Hf3MoW2N6 (P-62m)

Hf3MoW2N6 was built from HfWN2 (P-6m2; itself made from NbN by substitution) by replacing 33.3% of the W by Mo in an ordered pattern.

How was it computed?
We optimised the atoms and lattice with plane-wave r2SCAN in VASP, keeping the symmetry. We then ran PBE (VASP) on the result. For comparison we relaxed it with PBEsol (Quantum ESPRESSO).

Computing times, on virtual CPUs of a shared server
Method | k-points | One run
r2SCAN (VASP) | 8×8×6 | not given
r2SCAN (GPAW) | 8×8×6 | 7.1 min on 8 CPUs
PBEsol (Quantum ESPRESSO) | 8×8×6 | not given
PBE (VASP) | 8×8×6 | not given
rSCAN (VASP) | 8×8×6 | not given
One run is the wall time to compute the 12-atom cell from scratch, at fixed geometry with those k-points, plus any analysis of its bands, orbitals and charges, which differs between methods.

The density of states is a broadened average over interpolated bands, and can be 20% or more from the value at the Fermi level itself.

Where are the atoms?
{"space_group": "P-62m (No. 189)", "abc_angstrom": [5.119, 5.119, 5.708], "angles": [90, 90, 120], "sites": [["N", "6i", 0, 0.339, 0.2718], ["Hf", "3f", 0, 0.6696, 0], ["Mo", "1b", 0, 0, 0.5], ["W", "2d", 0.3333, 0.6667, 0.5]]}

What does the calculation predict?
Method | Formation energy (eV/atom) | Volume per atom (Å³) | Density of states within 0.4 eV of E_F (states/eV per atom)
r2SCAN | −0.977 | 10.80 | 0.33
PBEsol | −1.016 | 10.60 | 0.40
PBE | n/a | n/a | 0.39

It has no band gap in r2SCAN, and the states at the Fermi level are mainly Hf d and W d. The machine-learned potential MACE-MPA-0 has no result, as it relaxes the crystal to another structure.